Relaxed structures: BeGeAsP

One point defect at a time was put into BeGeAsP: Be-on-Ge antisite (site 2 of 2); P vacancy (next to 3 Be and 1 Ge); Ge interstitial. The perfect cell has 32 atoms. Its lattice was held, and the atoms relaxed.

A neutral Be-on-Ge antisite (site 2 of 2) in BeGeAsP (Pm), 32-atom cell, relaxed in PBE (GPAW):
32
Lattice="3.782 6.5507 0 -5.6735 -1.0915 -6.1574 -7.5752 4.3736 6.1659" pbc="T T T"
P -3.9 2.14 -3.93
P -1.912 5.583 -3.93
Be -5.599 1.049 -3.003
Ge -1.971 1.137 -2.959
Ge -7.575 4.325 -2.973
Ge -3.729 4.336 -2.994
Ge -0.079 4.413 -2.959
Ge -5.642 7.673 -2.973
As -1.901 7.649 -0.76
P -1.907 1.101 -0.631
P -7.577 4.374 -0.641
As -3.773 4.362 -0.571
P -0.015 4.376 -0.631
P -5.686 7.65 -0.641
As -11.365 4.378 -0.536
As -9.467 7.649 -0.54
Be -9.408 3.248 -0.177
Be -7.514 6.522 -0.178
Be 0.024 6.537 -0.212
Be -1.838 3.245 -0.122
Be -5.752 3.275 -0.059
Be -3.821 6.619 -0.059
Be -0.071 0.031 0.006
Be 1.828 3.322 0.006
As -9.471 3.284 2.122
As -7.587 6.564 2.12
As -0.004 6.553 2.09
As -1.738 3.187 2.179
P -5.667 3.276 2.17
P -3.78 6.545 2.17
Ge -5.66 5.452 3.209
Ge -3.757 8.72 3.21

A neutral P vacancy (next to 3 Be and 1 Ge) in BeGeAsP (Pm), 32-atom cell, relaxed in PBE (GPAW):
31
Lattice="3.782 6.5507 0 -5.6735 -1.0915 -6.1574 -7.5752 4.3736 6.1659" pbc="T T T"
P -3.756 2.168 -3.978
P -1.788 5.399 -3.98
Ge -5.637 1.03 -3.029
Ge -3.711 4.367 -3.029
Ge -5.708 7.662 -2.957
Ge -7.626 4.403 -2.947
Ge -0.05 4.396 -2.534
P -1.829 1.056 -0.682
As -11.366 4.319 -0.601
P -7.602 4.389 -0.614
As -3.836 4.406 -0.619
P -5.68 7.647 -0.622
As -9.423 7.684 -0.601
As -1.952 7.67 -0.619
Be -9.413 3.23 -0.182
Be -7.504 6.537 -0.182
Be -2.24 3.029 -0.098
Be -5.769 3.331 -0.103
Be -3.85 6.59 -0.078
Be 0.039 6.977 -0.098
Be -0.026 0.015 -0.027
Be -10.984 6.342 0.075
P -5.69 3.285 2.129
As -1.874 3.292 2.086
As -0.006 6.527 2.086
P -3.803 6.563 2.14
As -7.564 6.706 2.126
As -5.807 9.748 2.126
Ge -9.421 5.439 3.137
Ge -5.686 5.469 3.139
Ge -3.797 8.74 3.139

A neutral Ge interstitial in BeGeAsP (Pm), 32-atom cell, relaxed in PBE (GPAW):
33
Lattice="3.782 6.5507 0 -5.6735 -1.0915 -6.1574 -7.5752 4.3736 6.1659" pbc="T T T"
P -3.791 2.189 -3.924
P -1.891 5.459 -3.941
Ge -7.571 4.371 -2.982
Ge -5.692 7.653 -3.008
Ge -5.652 1.074 -2.922
Ge -1.94 1.12 -2.875
Ge -3.756 4.358 -2.922
Ge 0.005 4.364 -2.793
P -7.515 4.339 -0.658
P -5.654 7.632 -0.671
P -1.964 1.134 -0.556
As -11.357 4.491 -0.636
As -9.568 7.59 -0.636
As -3.793 4.381 -0.515
P -0.033 4.386 -0.463
As -1.908 7.645 -0.515
Be -9.317 3.332 -0.208
Be -1.873 3.27 -0.158
Be -7.544 6.403 -0.208
Be 0.014 6.537 -0.158
Be -0.178 0.103 -0.062
Be -5.699 3.29 -0.085
Be -3.806 6.565 -0.046
Be 1.758 3.352 0.08
Ge -7.583 8.745 0.495
As -9.421 3.315 2.15
P -5.648 3.261 2.124
As -1.865 3.264 2.097
As -7.581 6.502 2.15
P -3.752 6.533 2.135
As 0.023 6.534 2.097
Ge -5.607 5.42 3.109
Ge -3.715 8.696 3.109
